Trigonal FeBi2SnO6 from first principles

FeBi2SnO6 was derived from CoBi2SnO6 (R3; itself made from BiAlO3 by substitution) by replacing Co by Fe.

Structure relaxed by PBEsol in the program VASP. Relaxed separately: the machine-learned potential SevenNet-0.

Computing times, on virtual CPUs of a shared server
Method | k-points | One run
PBEsol (VASP) | 7×7×7 | 3 min on 4 CPUs
SevenNet-0 | n/a | under 1 s on 1 CPU
One run is the wall time to compute the 10-atom cell from scratch, at fixed geometry with those k-points, plus any analysis of its bands, orbitals and charges, which differs between methods.

The density of states is a broadened average over interpolated bands, and can be 20% or more from the value at the Fermi level itself. PBEsol often misses the gap of magnetic compounds like this one. The spins were started parallel, and another order may lie lower.

Formation energy (eV/atom): PBEsol gives −1.324
Spin moment per atom (μB): PBEsol gives 0.40
Volume per atom (Å³): PBEsol gives 13.24, SevenNet-0 gives 13.98
Bulk modulus (GPa): SevenNet-0 gives 83
Density of states at E_F (states/eV per atom): PBEsol gives 0.36

It has no band gap in PBEsol, and the states at the Fermi level are mainly Fe d.

At 0 K, SevenNet-0 finds no imaginary vibration in a supercell of 80 atoms.

The crystal is trigonal (R3). Its primitive cell in POSCAR format:
FeBi2SnO6
1.0
2.8758 -1.6603 -4.6201
-2.8758 -1.6603 -4.6201
0 3.3206 -4.6201
O Fe Sn Bi
6 1 1 2
Direct
0.5644 0.1155 0.9483
0.0766 0.4433 0.6192
0.9483 0.5644 0.1155
0.4433 0.6192 0.0766
0.6192 0.0766 0.4433
0.1155 0.9483 0.5644
0.7648 0.7648 0.7648
0.277 0.277 0.277
0.9945 0.9945 0.9945
0.5032 0.5032 0.5032